Relaxed structures: Mg3Zn8Ga

One point defect at a time was put into Mg3Zn8Ga: Mg vacancy (next to 1 Ga, 3 Mg and 12 Zn); Zn vacancy (site 2 of 6); Zn vacancy (site 4 of 6). The perfect cell has 36 atoms. Its lattice was held, and the atoms relaxed.

Mg3Zn8Ga (Cm), relaxed in r2SCAN:
{"group": "Cm", "cell": {"a": 8.896, "b": 5.162, "c": 8.876, "beta": 109.2}, "sites": [["Ga", "2a", 0.3709, 0, 0.1152], ["Mg", "2a", 0.374, 0.5, 0.6221], ["Mg", "2a", 0.4969, 0, 0.4895], ["Mg", "2a", 0.4991, 0.5, 0.9979], ["Zn", "2a", 0.1855, 0, 0.5569], ["Zn", "2a", 0.1864, 0.5, 0.0574], ["Zn", "2a", 0.4356, 0, 0.8071], ["Zn", "2a", 0.4366, 0.5, 0.3075], ["Zn", "4b", 0.1844, 0.251, 0.8063], ["Zn", "4b", 0.187, 0.2504, 0.3084]]}

Mg3Zn8Ga (Cm), relaxed in r2SCAN+D3(BJ)-ATM:
{"group": "Cm", "cell": {"a": 8.855, "b": 5.132, "c": 8.826, "beta": 109.23}, "sites": [["Ga", "2a", 0.3711, 0, 0.1153], ["Mg", "2a", 0.374, 0.5, 0.622], ["Mg", "2a", 0.497, 0, 0.4898], ["Mg", "2a", 0.499, 0.5, 0.9977], ["Zn", "2a", 0.1855, 0, 0.5569], ["Zn", "2a", 0.1864, 0.5, 0.0574], ["Zn", "2a", 0.4357, 0, 0.8071], ["Zn", "2a", 0.4365, 0.5, 0.3076], ["Zn", "4b", 0.1845, 0.251, 0.8064], ["Zn", "4b", 0.1868, 0.2503, 0.3083]]}

A neutral Mg vacancy (next to 1 Ga, 3 Mg and 12 Zn) in Mg3Zn8Ga (Cm), 36-atom cell, relaxed in r2SCAN:
35
Lattice="-2.5477 1.4709 8.3741 7.7044 -4.4482 0.025 7.7238 4.4818 0.0125" pbc="T T T"
Zn 5.127 -2.96 0.513
Zn 2.585 1.482 0.472
Zn 7.733 1.502 0.485
Ga 7.703 -1.49 1.01
Ga 5.161 3.005 0.998
Ga 2.592 -1.497 1.103
Zn 6.415 -3.704 2.607
Zn 5.123 -1.47 2.619
Zn 10.294 -1.496 2.607
Zn 1.304 0.707 2.577
Zn 3.878 0.731 2.58
Zn 6.463 0.763 2.595
Zn 9.03 0.758 2.593
Zn 11.558 0.78 2.631
Zn 7.764 2.999 2.589
Mg 7.719 -1.48 4.137
Mg 5.161 2.985 4.125
Zn -0.001 0 4.662
Zn 5.174 0.023 4.677
Zn 10.29 -0.011 4.689
Mg 5.045 -2.913 5.184
Mg 2.583 1.369 5.164
Mg 7.83 1.56 5.176
Zn 0 1.486 6.75
Zn 1.29 -0.745 6.799
Zn 3.855 -0.746 6.776
Zn 6.445 -0.73 6.782
Zn 9.003 -0.745 6.764
Zn 5.167 1.506 6.752
Zn 10.297 1.516 6.788
Zn 3.874 3.714 6.769
Zn 6.437 3.739 6.762
Mg 5.157 -2.977 8.377
Mg 2.59 1.478 8.365
Mg 7.739 1.499 8.377

A neutral Mg vacancy (next to 1 Ga, 3 Mg and 12 Zn) in Mg3Zn8Ga (Cm), 36-atom cell, relaxed in PBEsol:
35
Lattice="-2.5362 1.4643 8.3799 7.6701 -4.4283 0.0251 7.6949 4.4713 0.0126" pbc="T T T"
Zn 5.109 -2.95 0.513
Zn 2.576 1.481 0.472
Zn 7.7 1.5 0.484
Ga 7.674 -1.478 1.009
Ga 5.142 2.992 0.997
Ga 2.578 -1.488 1.134
Zn 6.389 -3.688 2.608
Zn 5.101 -1.463 2.621
Zn 10.249 -1.482 2.608
Zn 1.299 0.708 2.581
Zn 3.862 0.734 2.583
Zn 6.433 0.764 2.595
Zn 8.99 0.76 2.595
Zn 11.512 0.785 2.633
Zn 7.731 2.992 2.593
Mg 7.687 -1.47 4.142
Mg 5.142 2.977 4.13
Zn -0.006 0.003 4.667
Zn 5.155 0.028 4.679
Zn 10.248 -0.007 4.691
Mg 5.008 -2.891 5.182
Mg 2.572 1.348 5.161
Mg 7.814 1.57 5.174
Zn 1.284 -0.741 6.808
Zn 3.841 -0.741 6.78
Zn 6.418 -0.722 6.784
Zn 8.967 -0.74 6.764
Zn -0.001 1.479 6.756
Zn 5.149 1.504 6.752
Zn 10.257 1.515 6.793
Zn 3.859 3.702 6.771
Zn 6.413 3.732 6.769
Mg 5.138 -2.967 8.383
Mg 2.58 1.473 8.369
Mg 7.709 1.501 8.382

A neutral Mg vacancy (next to 1 Ga, 3 Mg and 12 Zn) in Mg3Zn8Ga (Cm), 36-atom cell, relaxed in r2SCAN+D3(BJ)-ATM:
35
Lattice="-2.5367 1.4646 8.3262 7.6687 -4.4275 0.0238 7.6837 4.4534 0.0119" pbc="T T T"
Zn 5.106 -2.948 0.508
Zn 2.571 1.473 0.47
Zn 7.694 1.491 0.482
Ga 7.666 -1.484 1.002
Ga 5.133 2.984 0.991
Ga 2.578 -1.488 1.095
Zn 6.386 -3.687 2.591
Zn 5.097 -1.465 2.602
Zn 10.245 -1.491 2.59
Zn 1.298 0.703 2.563
Zn 3.856 0.724 2.566
Zn 6.429 0.754 2.578
Zn 8.985 0.752 2.578
Zn 11.501 0.772 2.614
Zn 7.723 2.978 2.574
Mg 7.682 -1.476 4.113
Mg 5.134 2.966 4.102
Zn -0.001 0.001 4.636
Zn 5.147 0.02 4.65
Zn 10.24 -0.014 4.662
Mg 2.57 1.361 5.134
Mg 7.79 1.547 5.146
Mg 5.022 -2.9 5.154
Zn 3.836 -0.743 6.734
Zn 6.413 -0.729 6.742
Zn 8.959 -0.745 6.727
Zn -0.001 1.477 6.713
Zn 5.14 1.494 6.715
Zn 10.245 1.503 6.746
Zn 3.853 3.691 6.73
Zn 6.404 3.716 6.725
Zn 1.284 -0.741 6.758
Mg 5.132 -2.963 8.326
Mg 2.576 1.47 8.315
Mg 7.699 1.488 8.327

A neutral Zn vacancy (site 2 of 6) in Mg3Zn8Ga (Cm), 36-atom cell, relaxed in r2SCAN:
35
Lattice="-2.5477 1.4709 8.3741 7.7044 -4.4482 0.025 7.7238 4.4818 0.0125" pbc="T T T"
Zn 5.137 -2.966 0.493
Zn 2.533 1.406 0.486
Zn 7.773 1.585 0.499
Ga 2.568 -1.483 0.989
Ga 7.71 -1.488 0.98
Ga 5.163 2.997 0.968
Zn 5.182 -1.492 2.599
Zn 10.25 -1.487 2.58
Zn 3.837 0.723 2.597
Zn 11.607 0.74 2.612
Zn 6.432 0.796 2.568
Zn 9.016 0.797 2.609
Zn 6.455 -3.727 2.696
Zn 1.259 0.721 2.748
Zn 7.729 3.031 2.76
Mg 2.584 -1.492 4.113
Mg 7.722 -1.465 4.114
Mg 5.149 2.976 4.102
Zn 5.161 0.02 4.677
Zn 10.287 0.002 4.69
Mg 5.15 -2.973 5.22
Mg 2.591 1.489 5.218
Mg 7.73 1.493 5.231
Zn 0.015 1.449 6.618
Zn 6.477 3.744 6.63
Zn 1.268 -0.732 6.695
Zn 6.448 -0.77 6.767
Zn 9.015 -0.762 6.814
Zn 3.843 -0.735 6.757
Zn 5.187 1.504 6.801
Zn 10.282 1.521 6.769
Zn 3.911 3.731 6.755
Mg 5.154 -2.976 8.393
Mg 2.59 1.478 8.367
Mg 7.739 1.5 8.379

A neutral Zn vacancy (site 2 of 6) in Mg3Zn8Ga (Cm), 36-atom cell, relaxed in PBEsol:
35
Lattice="-2.5362 1.4643 8.3799 7.6701 -4.4283 0.0251 7.6949 4.4713 0.0126" pbc="T T T"
Mg 7.666 -4.426 0.025
Zn 5.115 -2.953 0.494
Zn 2.523 1.397 0.486
Zn 7.746 1.588 0.498
Ga 2.555 -1.475 0.979
Ga 7.677 -1.478 0.985
Ga 5.143 2.99 0.973
Zn 5.156 -1.482 2.602
Zn 10.208 -1.475 2.58
Zn 3.823 0.725 2.599
Zn 11.556 0.748 2.614
Zn 6.406 0.797 2.568
Zn 8.978 0.798 2.612
Zn 6.423 -3.709 2.7
Zn 1.256 0.72 2.751
Zn 7.699 3.024 2.764
Mg 2.569 -1.483 4.116
Mg 7.688 -1.459 4.118
Mg 5.133 2.971 4.106
Zn 5.14 0.025 4.68
Zn 10.243 0.008 4.693
Mg 5.128 -2.961 5.225
Mg 2.581 1.485 5.221
Mg 7.699 1.494 5.234
Zn 0.017 1.444 6.617
Zn 6.453 3.734 6.63
Zn 1.265 -0.73 6.696
Zn 6.42 -0.764 6.771
Zn 8.979 -0.754 6.819
Zn 3.83 -0.73 6.762
Zn 5.168 1.5 6.807
Zn 10.242 1.52 6.774
Zn 3.896 3.722 6.759
Mg 2.584 1.475 8.375
Mg 7.709 1.496 8.387

A neutral Zn vacancy (site 2 of 6) in Mg3Zn8Ga (Cm), 36-atom cell, relaxed in r2SCAN+D3(BJ)-ATM:
35
Lattice="-2.5367 1.4646 8.3262 7.6687 -4.4275 0.0238 7.6837 4.4534 0.0119" pbc="T T T"
Zn 5.112 -2.951 0.488
Zn 2.518 1.391 0.483
Zn 7.738 1.577 0.495
Ga 2.557 -1.476 0.979
Ga 7.674 -1.482 0.978
Ga 5.136 2.976 0.966
Zn 6.399 0.79 2.55
Zn 5.159 -1.485 2.583
Zn 10.199 -1.483 2.562
Zn 3.817 0.716 2.581
Zn 11.55 0.728 2.594
Zn 8.972 0.79 2.593
Zn 6.425 -3.709 2.684
Zn 1.252 0.717 2.738
Zn 7.689 3.011 2.749
Mg 2.572 -1.485 4.091
Mg 7.684 -1.46 4.091
Mg 5.122 2.956 4.079
Zn 5.135 0.017 4.65
Zn 10.237 -0.002 4.662
Mg 5.126 -2.959 5.189
Mg 2.577 1.481 5.188
Mg 7.69 1.481 5.2
Zn 1.261 -0.728 6.649
Zn 0.014 1.441 6.572
Zn 6.442 3.721 6.584
Zn 6.416 -0.769 6.73
Zn 3.824 -0.731 6.719
Zn 10.229 1.507 6.731
Zn 3.889 3.709 6.719
Zn 8.971 -0.762 6.777
Zn 5.16 1.493 6.765
Mg 5.128 -2.961 8.344
Mg 2.576 1.469 8.316
Mg 7.699 1.488 8.328

A neutral Zn vacancy (site 4 of 6) in Mg3Zn8Ga (Cm), 36-atom cell, relaxed in r2SCAN:
35
Lattice="-2.5477 1.4709 8.3741 7.7044 -4.4482 0.025 7.7238 4.4818 0.0125" pbc="T T T"
Zn 5.365 -2.841 0.373
Zn 2.557 1.488 0.479
Zn 7.675 1.471 0.502
Ga 7.715 -1.469 0.925
Ga 5.126 2.989 0.987
Ga 10.325 2.976 1.005
Zn 11.606 0.746 2.511
Zn 5.143 -1.488 2.598
Zn 10.27 -1.474 2.61
Zn 1.285 0.736 2.588
Zn 3.858 0.744 2.612
Zn 9.007 0.747 2.583
Zn 14.153 0.764 2.599
Zn 7.731 2.978 2.602
Zn 6.419 0.759 2.663
Mg 7.703 -1.472 4.127
Mg 5.157 2.97 4.129
Mg 10.296 2.986 4.128
Zn 0.025 -0.014 4.692
Zn 10.313 0.05 4.689
Zn 5.064 -0.058 4.76
Mg 2.573 1.498 5.219
Mg 7.737 1.506 5.242
Mg 12.876 1.498 5.231
Zn 6.335 -0.774 6.81
Zn 1.405 -0.713 6.778
Zn 8.967 -0.672 6.786
Zn 5.08 1.43 6.792
Zn 0.012 1.491 6.76
Zn 10.383 1.592 6.766
Zn 3.878 3.72 6.766
Zn 6.472 3.666 6.791
Mg 2.565 1.511 8.385
Mg 7.749 1.502 8.363
Mg 5.189 5.909 8.381

A neutral Zn vacancy (site 4 of 6) in Mg3Zn8Ga (Cm), 36-atom cell, relaxed in PBEsol:
35
Lattice="-2.5362 1.4643 8.3799 7.6701 -4.4283 0.0251 7.6949 4.4713 0.0126" pbc="T T T"
Mg 5.095 0.04 0.012
Zn 5.334 -2.831 0.377
Zn 2.553 1.486 0.478
Zn 7.648 1.472 0.502
Ga 7.683 -1.463 0.932
Ga 5.113 2.989 0.987
Ga 10.281 2.973 1.005
Zn 11.554 0.756 2.513
Zn 5.119 -1.478 2.602
Zn 10.229 -1.462 2.613
Zn 1.282 0.733 2.588
Zn 3.844 0.747 2.615
Zn 8.969 0.749 2.586
Zn 14.093 0.772 2.602
Zn 7.699 2.973 2.603
Zn 6.393 0.76 2.669
Mg 7.672 -1.464 4.128
Mg 5.138 2.966 4.131
Mg 10.255 2.982 4.134
Zn 10.27 0.055 4.691
Zn 7.717 4.458 4.705
Zn 5.035 -0.059 4.768
Mg 2.566 1.493 5.223
Mg 7.702 1.502 5.246
Mg 12.825 1.503 5.236
Zn 6.301 -0.774 6.817
Zn 1.405 -0.706 6.776
Zn 8.93 -0.663 6.786
Zn 5.056 1.425 6.8
Zn 0.016 1.484 6.763
Zn 10.346 1.593 6.765
Zn 3.865 3.71 6.768
Zn 6.452 3.654 6.794
Mg 7.723 1.504 8.37
Mg 5.172 5.894 8.385

A neutral Zn vacancy (site 4 of 6) in Mg3Zn8Ga (Cm), 36-atom cell, relaxed in r2SCAN+D3(BJ)-ATM:
35
Lattice="-2.5367 1.4646 8.3262 7.6687 -4.4275 0.0238 7.6837 4.4534 0.0119" pbc="T T T"
Zn 5.351 -2.822 0.365
Zn 2.547 1.478 0.476
Zn 7.636 1.46 0.499
Ga 7.681 -1.461 0.926
Ga 5.101 2.973 0.98
Ga 10.274 2.953 0.997
Zn 11.548 0.736 2.49
Zn 5.119 -1.482 2.581
Zn 10.22 -1.471 2.594
Zn 1.278 0.731 2.573
Zn 3.838 0.737 2.596
Zn 8.962 0.739 2.566
Zn 6.386 0.751 2.65
Zn 14.082 0.752 2.581
Zn 7.691 2.958 2.585
Mg 7.665 -1.468 4.106
Mg 5.13 2.95 4.108
Mg 10.244 2.964 4.105
Zn 5.033 -0.063 4.734
Zn 10.262 0.045 4.66
Zn 7.706 4.439 4.677
Mg 2.558 1.488 5.189
Mg 7.695 1.493 5.211
Mg 12.812 1.483 5.199
Zn 1.401 -0.707 6.738
Zn 8.921 -0.669 6.746
Zn 0.01 1.484 6.721
Zn 10.334 1.581 6.724
Zn 3.856 3.698 6.728
Zn 6.298 -0.775 6.774
Zn 5.046 1.416 6.757
Zn 6.438 3.64 6.753
Mg 2.55 1.504 8.335
Mg 7.71 1.492 8.311
Mg 5.161 5.874 8.33
